Relaxed structures: La5YO9

Shear strain was applied to La5YO9 between [0001] and [1-100]. The strain is the decrease of the right angle between them, in hundredths of a radian. Only the atoms relaxed in the strained cells.

La5YO9 (P3m1), relaxed in PBE (VASP):
{"group": "P3m1", "cell": {"a": 3.898, "c": 18.394}, "sites": [["La", "1b", "1/3", "2/3", 0.0807], ["La", "1b", "1/3", "2/3", 0.421], ["La", "1c", "2/3", "1/3", 0.2526], ["La", "1c", "2/3", "1/3", 0.593], ["La", "1c", "2/3", "1/3", 0.9123], ["O", "1a", 0, 0, 0.3335], ["O", "1a", 0, 0, 0.6723], ["O", "1a", 0, 0, 0.9931], ["O", "1b", "1/3", "2/3", 0.2136], ["O", "1b", "1/3", "2/3", 0.554], ["O", "1b", "1/3", "2/3", 0.8732], ["O", "1c", "2/3", "1/3", 0.1154], ["O", "1c", "2/3", "1/3", 0.4557], ["O", "1c", "2/3", "1/3", 0.7779], ["Y", "1b", "1/3", "2/3", 0.7516]]}

La5YO9 (P3m1), +2.25% shear strain between [0001] and [1-100], relaxed in PBE (VASP):
{"group": "Cm", "cell": {"a": 6.754, "b": 3.899, "c": 18.395, "beta": 91.29}, "sites": [["La", "2a", 0.1634, 0.5, 0.421], ["La", "2a", 0.1641, 0.5, 0.0807], ["La", "2a", 0.3346, 0, 0.593], ["La", "2a", 0.3356, 0, 0.2526], ["La", "2a", 0.3364, 0, 0.9123], ["O", "2a", 0.0003, 0, 0.3335], ["O", "2a", 0.0013, 0, 0.9931], ["O", "2a", 0.0016, 0, 0.6722], ["O", "2a", 0.1662, 0.5, 0.554], ["O", "2a", 0.1668, 0.5, 0.2136], ["O", "2a", 0.1677, 0.5, 0.8732], ["O", "2a", 0.3322, 0, 0.4557], ["O", "2a", 0.3329, 0, 0.1155], ["O", "2a", 0.3332, 0, 0.7779], ["Y", "2a", 0.1638, 0.5, 0.7516]]}

La5YO9 (P3m1), +4.5% shear strain between [0001] and [1-100], relaxed in PBE (VASP):
{"group": "Cm", "cell": {"a": 6.755, "b": 3.899, "c": 18.398, "beta": 92.58}, "sites": [["La", "2a", 0.1601, 0.5, 0.4211], ["La", "2a", 0.1616, 0.5, 0.0808], ["La", "2a", 0.3357, 0, 0.593], ["La", "2a", 0.3378, 0, 0.2526], ["La", "2a", 0.3396, 0, 0.9122], ["O", "2a", 0.0006, 0, 0.3335], ["O", "2a", 0.0025, 0, 0.9931], ["O", "2a", 0.0027, 0, 0.6721], ["O", "2a", 0.1657, 0.5, 0.554], ["O", "2a", 0.1671, 0.5, 0.2136], ["O", "2a", 0.1689, 0.5, 0.8732], ["O", "2a", 0.3309, 0, 0.4558], ["O", "2a", 0.3325, 0, 0.1155], ["O", "2a", 0.3332, 0, 0.7779], ["Y", "2a", 0.1612, 0.5, 0.7516]]}

La5YO9 (P3m1), +6.75% shear strain between [0001] and [1-100], relaxed in PBE (VASP):
{"group": "Cm", "cell": {"a": 6.758, "b": 3.899, "c": 18.404, "beta": 93.87}, "sites": [["La", "2a", 0.1564, 0.5, 0.4213], ["La", "2a", 0.1591, 0.5, 0.0809], ["La", "2a", 0.3364, 0, 0.5929], ["La", "2a", 0.34, 0, 0.2525], ["La", "2a", 0.3433, 0, 0.912], ["O", "2a", 0.0005, 0, 0.3335], ["O", "2a", 0.0037, 0, 0.672], ["O", "2a", 0.004, 0, 0.993], ["O", "2a", 0.1648, 0.5, 0.554], ["O", "2a", 0.1673, 0.5, 0.2136], ["O", "2a", 0.1706, 0.5, 0.8731], ["O", "2a", 0.3291, 0, 0.456], ["O", "2a", 0.332, 0, 0.1156], ["O", "2a", 0.3336, 0, 0.7779], ["Y", "2a", 0.1592, 0.5, 0.7516]]}
